Li2ZnSnS4 (P-42c)

This crystal was modelled from Cu2ZnSnS4 (P-42c) by replacing Cu by Li.

How was it computed?
VASP relaxed the cell in r2SCAN, with PBE PAW potentials (Li_sv, S, Zn, Sn_d), a 520 eV cutoff, Gaussian smearing of 0.02 eV. That geometry also served for the hybrid HSE06 (VASP). A copy was also relaxed with PBEsol (VASP).

Computing times, on virtual CPUs of a shared Intel Xeon server
Method | k-points | One run
r2SCAN (VASP) | 5×5×2 | not given
r2SCAN (GPAW) | 5×5×2 | 5.8 min on 4 CPUs
PBEsol (VASP) | 5×5×2 | not given
mBEEF (VASP) | 5×5×2 | not given
SOGGA11-X (VASP) | 3×3×1 | not given
HSE06 (VASP) | 3×3×1 | not given
One run is the wall time to compute the 16-atom cell from scratch, at fixed geometry with those k-points, plus any analysis of its bands, orbitals and charges, which differs between methods.

The formation energy's elemental references include the S8 molecule.

Where are the atoms?
The crystal is tetragonal, P-42c (No. 112), with a = 5.614 Å, c = 10.749 Å. Its sites are S 8n (0.251, 0.256, 0.1208); Li 2b (1/2, 0, 1/4), 2e (0, 0, 0); Zn 2f (1/2, 1/2, 0); Sn 2d (0, 1/2, 1/4). Li has 4 S at 2.39 to 2.44 Å; Zn has 4 S at 2.35 Å; Sn has 4 S at 2.41 Å.

What does the calculation predict?
Property | Method and value
Band gap (eV) | r2SCAN gives 2.67, HSE06 gives 3.33, PBEsol gives 2.11
Formation energy (eV/atom) | r2SCAN gives −1.065, PBEsol gives −0.905
Volume per atom (Å³) | r2SCAN gives 21.17, PBEsol gives 20.85
Harmonic-mean electron mass (m_e) | r2SCAN gives 0.372, PBEsol gives 0.318
Harmonic-mean hole mass (m_e) | r2SCAN gives 0.64, PBEsol gives 0.56

In r2SCAN the gap is direct; the valence edge is mainly S p; the conduction edge is mainly S p, Sn s and S s. SOGGA11-X typically makes a semiconductor's gap 1.6 eV too wide. The hybrid SOGGA11-X in the program VASP disagrees on the band gap, giving 5.14 eV.

What is known of its stability?
At 0 K, the machine-learned potential MACE-MPA-0 finds no imaginary vibration in a supercell of 64 atoms.